Relaxed structures: GaY2N3

In GaY2N3, every Y atom was replaced by Sc or In. Each began in the structure of GaY2N3, and the atoms and the lattice relaxed within its symmetry.

GaIn2N3 (P3m1), held on the lattice of GaY2N3, relaxed in PBEsol (VASP):
{"group": "P3m1", "cell": {"a": 3.536, "c": 8.71}, "sites": [["Ga", "1a", 0, 0, 0.0047], ["In", "1b", "1/3", "2/3", 0.3249], ["In", "1c", "2/3", "1/3", 0.6742], ["N", "1a", 0, 0, 0.2326], ["N", "1b", "1/3", "2/3", 0.5805], ["N", "1c", "2/3", "1/3", 0.933]]}
